Relaxed structures: Hf4Al3

The amount of Y in strained Hf4Al3 was varied, by putting it in place of one Hf atom (14-fold site) in cells of 28 and 7 atoms. In each cell the atoms and the lattice normal to the strained plane relaxed.

Hf4Al3 (P6/mmm), under +3% of biaxial strain in the (0001) plane, relaxed in PBEsol (VASP):
{"group": "P6/mmm", "cell": {"a": 5.466, "c": 5.28}, "sites": [["Al", "3f", 0, 0.5, 0], ["Hf", "2d", "1/3", "2/3", 0.5], ["Hf", "2e", 0, 0, 0.2587]]}

Hf4Al3 (P6/mmm), under +3% of biaxial strain in the (0001) plane, relaxed in WC (ABINIT):
{"group": "P6/mmm", "cell": {"a": 5.466, "c": 5.293}, "sites": [["Al", "3f", 0, 0.5, 0], ["Hf", "2d", "1/3", "2/3", 0.5], ["Hf", "2e", 0, 0, 0.2586]]}

Hf4Al3 (P6/mmm), under +3% of biaxial strain in the (0001) plane, relaxed in r2SCAN (GPAW):
{"group": "P6/mmm", "cell": {"a": 5.466, "c": 5.358}, "sites": [["Al", "3f", 0, 0.5, 0], ["Hf", "2d", "1/3", "2/3", 0.5], ["Hf", "2e", 0, 0, 0.2591]]}

Y substituting for Hf (14-fold site) in Hf4Al3 (P6/mmm), under +3% of biaxial strain in the (0001) plane, 6.25% Y, relaxed in PBEsol (VASP):
{"group": "Fmm2", "cell": {"a": 10.931, "b": 18.933, "c": 10.602}, "sites": [["Al", "8c", 0, 0.2497, 0.4999], ["Al", "8d", 0.247, 0, 0.5016], ["Al", "16e", 0.1245, 0.1252, 0.5004], ["Al", "16e", 0.1264, 0.1266, 0.0011], ["Hf", "4a", 0, 0, 0.1324], ["Hf", "4a", 0, 0, 0.3698], ["Hf", "4a", 0, 0, 0.6239], ["Hf", "8b", 0.25, 0.25, 0.129], ["Hf", "8b", 0.25, 0.25, 0.3703], ["Hf", "8c", 0, 0.1668, 0.25], ["Hf", "8c", 0, 0.1679, 0.749], ["Hf", "16e", 0.2483, 0.0842, 0.2487], ["Y", "4a", 0, 0, 0.8733]]}

Y substituting for Hf (14-fold site) in Hf4Al3 (P6/mmm), under +3% of biaxial strain in the (0001) plane, 6.25% Y, relaxed in WC (SIESTA):
{"group": "Fmm2", "cell": {"a": 10.931, "b": 18.933, "c": 10.629}, "sites": [["Al", "8c", 0, 0.2497, 0.4999], ["Al", "8d", 0.2472, 0, 0.5015], ["Al", "16e", 0.1245, 0.1253, 0.5004], ["Al", "16e", 0.1264, 0.1266, 0.001], ["Hf", "4a", 0, 0, 0.1327], ["Hf", "4a", 0, 0, 0.3699], ["Hf", "4a", 0, 0, 0.6238], ["Hf", "8b", 0.25, 0.25, 0.1291], ["Hf", "8b", 0.25, 0.25, 0.3703], ["Hf", "8c", 0, 0.1668, 0.25], ["Hf", "8c", 0, 0.1679, 0.749], ["Hf", "16e", 0.2483, 0.0842, 0.2487], ["Y", "4a", 0, 0, 0.8732]]}

Y substituting for Hf (14-fold site) in Hf4Al3 (P6/mmm), under +3% of biaxial strain in the (0001) plane, 25% Y, relaxed in PBEsol (VASP):
7
Lattice="0 0 5.4011 2.7328 -4.7333 0 5.4655 0 0" pbc="T T T"
Y 0 0 1.397
Hf 5.466 -3.156 2.741
Hf 2.733 -1.578 2.741
Hf 0 0 4.04
Al 1.366 -2.367 5.362
Al 4.099 -2.367 5.362
Al 2.733 0 5.362

Y substituting for Hf (14-fold site) in Hf4Al3 (P6/mmm), under +3% of biaxial strain in the (0001) plane, 25% Y, relaxed in WC (ABINIT):
7
Lattice="0 0 5.4167 2.7328 -4.7333 0 5.4655 0 0" pbc="T T T"
Y 0 0 1.401
Hf 5.466 -3.156 2.749
Hf 2.733 -1.578 2.749
Hf 0 0 4.053
Al 1.366 -2.367 5.377
Al 4.099 -2.367 5.377
Al 2.733 0 5.377

Y substituting for Hf (14-fold site) in Hf4Al3 (P6/mmm), under +3% of biaxial strain in the (0001) plane, 25% Y, relaxed in r2SCAN (GPAW):
7
Lattice="0 0 5.4761 2.7328 -4.7333 0 5.4655 0 0" pbc="T T T"
Y 0 0 1.414
Hf 5.466 -3.156 2.782
Hf 2.733 -1.578 2.782
Hf 0 0 4.101
Al 1.366 -2.367 5.434
Al 4.099 -2.367 5.434
Al 2.733 0 5.434
